Computed properties of SrPb2F6 (Immm)

The starting structure is a calculated one from the Open Quantum Materials Database.

Method
The geometry is from HSE06 (our DFT code, 420 eV cutoff) under symmetry constraints. Values from r2SCAN (our DFT code), r2SCAN+rVV10+SOC (our DFT code) and the machine-learned potential SevenNet-l3i5+D3(BJ) follow a separate relaxation.

Computing times, on virtual CPUs of a shared AMD EPYC server
Method | k-points | One run
HSE06 (our DFT code) | 7×7×7 | 40 s on 6 CPUs
r2SCAN (our DFT code) | 7×7×7 | 62 s on 1 CPU
r2SCAN+rVV10+SOC (our DFT code) | 7×7×7 | 65 s on 2 CPUs
sX-LDA (VASP) | 4×4×4 | not given
SevenNet-l3i5+D3(BJ) | n/a | under 1 s on 1 CPU
One run is the wall time to compute the 9-atom cell from scratch, at fixed geometry with those k-points, plus any analysis of its bands, orbitals and charges, which differs between methods.

Structure
The crystal is orthorhombic (Immm). Its primitive cell in fractional coordinates:
a, b, c = 4.177, 5.908, 7.231 Å; α, β, γ = 114.11°, 106.79°, 90°
F 0.5 0.7558 0
F 0.5 0.2442 0
F 0.8359 0.0831 0.6718
F 0.1641 0.9169 0.3282
F 0.8359 0.5886 0.6718
F 0.1641 0.4114 0.3282
Sr 0 0 0
Pb 0.6657 0.6657 0.3314
Pb 0.3343 0.3343 0.6686

Sr has 8 F at 2.52 to 2.54 Å; Pb has 8 F at 2.57 to 2.58 Å.

Properties
Property | HSE06 | r2SCAN | r2SCAN+rVV10+SOC | SevenNet-l3i5+D3(BJ)
Band gap (eV) | 5.87 | 4.97 | 4.53 | n/a
Formation energy (eV/atom) | −2.960 | −3.123 | −3.064 | −2.989
Volume per atom (Å³) | 17.16 | 16.93 | 16.66 | 17.19
Bulk modulus (GPa) | n/a | n/a | n/a | 64
Harmonic-mean electron mass (m_e) | n/a | 0.762 | 0.906 | n/a
Shear modulus (GPa) | n/a | n/a | n/a | 27

In HSE06 the gap is indirect.

Stability
At 0 K, PBEsol in our DFT code finds no imaginary vibration at the zone centre.